Relaxed structures: CaHg2

Films of CaHg2 with (11-20) faces were cut to different thicknesses. Each has the bulk's composition, and bare surfaces. The in-plane lattice was held at the bulk's, and all atoms relaxed.

CaHg2 (P6/mmm), relaxed in r2SCAN+D3(BJ)-ATM+SOC (our DFT code):
{"group": "P6/mmm", "cell": {"a": 4.875, "c": 3.542}, "sites": [["Ca", "1a", 0, 0, 0], ["Hg", "2d", "1/3", "2/3", 0.5]]}

The (11-20) surface of CaHg2 (P6/mmm), 4.9 Å film, relaxed in r2SCAN (our DFT code):
6
Lattice="3.614 0 0 0 8.529 0 0 0 15.4459" pbc="T T F"
Hg 1.807 1.516 6.331
Hg 1.807 7.013 6.331
Ca 0 4.264 6.853
Ca 0 0 8.593
Hg 1.807 2.748 9.115
Hg 1.807 5.781 9.115

The (11-20) surface of CaHg2 (P6/mmm), 4.9 Å film, relaxed in PBEsol (our DFT code):
6
Lattice="3.5317 0 0 0 8.4729 0 0 0 15.4459" pbc="T T F"
Hg 1.766 1.495 6.338
Hg 1.766 6.978 6.338
Ca 0 4.236 6.878
Ca 0 0 8.568
Hg 1.766 2.742 9.108
Hg 1.766 5.731 9.108

The (11-20) surface of CaHg2 (P6/mmm), 4.9 Å film, relaxed in r2SCAN+D3(BJ)-ATM+SOC (our DFT code):
6
Lattice="3.5431 0 0 0 8.4442 0 0 0 15.4459" pbc="T T F"
Hg 1.772 1.492 6.334
Hg 1.772 6.952 6.334
Ca 0 4.222 6.853
Ca 0 0 8.593
Hg 1.772 2.73 9.112
Hg 1.772 5.715 9.112

The (11-20) surface of CaHg2 (P6/mmm), 4.9 Å film, relaxed in BLYP (SIESTA):
6
Lattice="3.7464 0 0 0 8.5735 0 0 0 15.4459" pbc="T T F"
Hg 1.873 1.561 6.304
Hg 1.873 7.013 6.304
Ca 0 4.287 6.856
Ca 0 0 8.59
Hg 1.873 2.726 9.142
Hg 1.873 5.847 9.142

The (11-20) surface of CaHg2 (P6/mmm), 7.3 Å film, relaxed in r2SCAN (our DFT code):
9
Lattice="3.614 0 0 0 8.529 0 0 0 17.8919" pbc="T T F"
Hg 1.807 1.469 6.25
Hg 1.807 7.06 6.25
Ca 0 4.264 6.707
Ca 0 0 8.946
Hg 1.807 2.723 8.946
Hg 1.807 5.806 8.946
Ca 0 4.264 11.185
Hg 1.807 1.469 11.642
Hg 1.807 7.06 11.642

The (11-20) surface of CaHg2 (P6/mmm), 7.3 Å film, relaxed in PBEsol (our DFT code):
9
Lattice="3.5317 0 0 0 8.4729 0 0 0 17.8919" pbc="T T F"
Hg 1.766 1.441 6.307
Hg 1.766 7.032 6.307
Ca 0 4.236 6.699
Ca 0 0 8.946
Hg 1.766 2.739 8.946
Hg 1.766 5.734 8.946
Ca 0 4.236 11.193
Hg 1.766 1.441 11.585
Hg 1.766 7.032 11.585

The (11-20) surface of CaHg2 (P6/mmm), 7.3 Å film, relaxed in r2SCAN+D3(BJ)-ATM+SOC (our DFT code):
9
Lattice="3.5431 0 0 0 8.4442 0 0 0 17.8919" pbc="T T F"
Hg 1.772 1.436 6.33
Hg 1.772 7.009 6.33
Ca 0 4.222 6.676
Ca 0 0 8.946
Hg 1.772 2.752 8.946
Hg 1.772 5.692 8.946
Ca 0 4.222 11.216
Hg 1.772 1.436 11.562
Hg 1.772 7.009 11.562

The (11-20) surface of CaHg2 (P6/mmm), 7.3 Å film, relaxed in BLYP (SIESTA):
9
Lattice="3.7464 0 0 0 8.5735 0 0 0 17.8919" pbc="T T F"
Hg 1.873 1.504 6.191
Hg 1.873 7.069 6.191
Ca 0 4.287 6.746
Ca 0 0 8.946
Hg 1.873 2.715 8.946
Hg 1.873 5.858 8.946
Ca 0 4.287 11.146
Hg 1.873 1.504 11.701
Hg 1.873 7.069 11.701

The (11-20) surface of CaHg2 (P6/mmm), 9.8 Å film, relaxed in r2SCAN (our DFT code):
12
Lattice="3.614 0 0 0 8.529 0 0 0 20.3378" pbc="T T F"
Hg 1.807 1.453 6.24
Hg 1.807 7.076 6.24
Ca 0 4.264 6.671
Ca 0 0 8.826
Hg 1.807 2.81 8.922
Hg 1.807 5.719 8.922
Hg 1.807 1.454 11.416
Hg 1.807 7.075 11.416
Ca 0 4.264 11.512
Ca 0 0 13.667
Hg 1.807 2.812 14.097
Hg 1.807 5.717 14.097

The (11-20) surface of CaHg2 (P6/mmm), 9.8 Å film, relaxed in PBEsol (our DFT code):
12
Lattice="3.5317 0 0 0 8.4729 0 0 0 20.3378" pbc="T T F"
Hg 1.766 1.43 6.335
Hg 1.766 7.043 6.335
Ca 0 4.236 6.692
Ca 0 0 8.864
Hg 1.766 2.806 8.94
Hg 1.766 5.667 8.94
Hg 1.766 1.43 11.397
Hg 1.766 7.043 11.397
Ca 0 4.236 11.474
Ca 0 0 13.646
Hg 1.766 2.806 14.003
Hg 1.766 5.666 14.003

The (11-20) surface of CaHg2 (P6/mmm), 9.8 Å film, relaxed in r2SCAN+D3(BJ)-ATM+SOC (our DFT code):
12
Lattice="3.5431 0 0 0 8.4442 0 0 0 20.3378" pbc="T T F"
Hg 1.772 1.429 6.341
Hg 1.772 7.015 6.341
Ca 0 4.222 6.688
Ca 0 0 8.868
Hg 1.772 2.797 8.949
Hg 1.772 5.647 8.949
Hg 1.772 1.425 11.389
Hg 1.772 7.019 11.389
Ca 0 4.222 11.469
Ca 0 0 13.65
Hg 1.772 2.793 13.997
Hg 1.772 5.651 13.997

The (11-20) surface of CaHg2 (P6/mmm), 9.8 Å film, relaxed in BLYP (SIESTA):
12
Lattice="3.7464 0 0 0 8.5735 0 0 0 20.3378" pbc="T T F"
Hg 1.873 1.488 6.124
Hg 1.873 7.085 6.124
Ca 0 4.287 6.686
Hg 1.873 2.784 8.87
Hg 1.873 5.789 8.87
Ca 0 0 8.977
Ca 0 4.287 11.36
Hg 1.873 1.503 11.468
Hg 1.873 7.071 11.468
Ca 0 0 13.652
Hg 1.873 2.798 14.213
Hg 1.873 5.775 14.213

The (11-20) surface of CaHg2 (P6/mmm), 12.2 Å film, relaxed in r2SCAN (our DFT code):
15
Lattice="3.614 0 0 0 8.529 0 0 0 22.7837" pbc="T T F"
Hg 1.807 1.445 6.252
Hg 1.807 7.084 6.252
Ca 0 4.264 6.649
Ca 0 0 8.948
Hg 1.807 2.808 8.894
Hg 1.807 5.721 8.894
Hg 1.807 1.429 11.392
Ca 0 4.264 11.392
Hg 1.807 7.1 11.392
Ca 0 0 13.836
Hg 1.807 2.808 13.89
Hg 1.807 5.721 13.89
Ca 0 4.264 16.134
Hg 1.807 1.445 16.532
Hg 1.807 7.084 16.532

The (11-20) surface of CaHg2 (P6/mmm), 12.2 Å film, relaxed in PBEsol (our DFT code):
15
Lattice="3.5317 0 0 0 8.4729 0 0 0 22.7837" pbc="T T F"
Hg 1.766 1.43 6.33
Hg 1.766 7.043 6.33
Ca 0 4.236 6.671
Hg 1.766 2.797 8.925
Hg 1.766 5.676 8.925
Ca 0 0 8.954
Hg 1.766 1.411 11.392
Ca 0 4.236 11.392
Hg 1.766 7.061 11.392
Ca 0 0 13.83
Hg 1.766 2.797 13.858
Hg 1.766 5.676 13.858
Ca 0 4.236 16.113
Hg 1.766 1.43 16.454
Hg 1.766 7.043 16.454

The (11-20) surface of CaHg2 (P6/mmm), 12.2 Å film, relaxed in r2SCAN+D3(BJ)-ATM+SOC (our DFT code):
15
Lattice="3.5431 0 0 0 8.4442 0 0 0 22.7837" pbc="T T F"
Hg 1.772 1.425 6.344
Hg 1.772 7.02 6.344
Ca 0 4.222 6.678
Hg 1.772 2.79 8.937
Hg 1.772 5.654 8.937
Ca 0 0 8.954
Hg 1.772 1.405 11.392
Ca 0 4.222 11.392
Hg 1.772 7.039 11.392
Ca 0 0 13.829
Hg 1.772 2.79 13.847
Hg 1.772 5.654 13.847
Ca 0 4.222 16.106
Hg 1.772 1.425 16.44
Hg 1.772 7.02 16.44

The (11-20) surface of CaHg2 (P6/mmm), 12.2 Å film, relaxed in BLYP (SIESTA):
15
Lattice="3.7464 0 0 0 8.5735 0 0 0 22.7837" pbc="T T F"
Hg 1.873 1.494 6.055
Hg 1.873 7.08 6.055
Ca 0 4.287 6.653
Hg 1.873 2.79 8.821
Hg 1.873 5.783 8.821
Ca 0 0 9.028
Hg 1.873 1.47 11.392
Ca 0 4.287 11.392
Hg 1.873 7.104 11.392
Ca 0 0 13.756
Hg 1.873 2.79 13.963
Hg 1.873 5.783 13.963
Ca 0 4.287 16.13
Hg 1.873 1.494 16.729
Hg 1.873 7.08 16.729
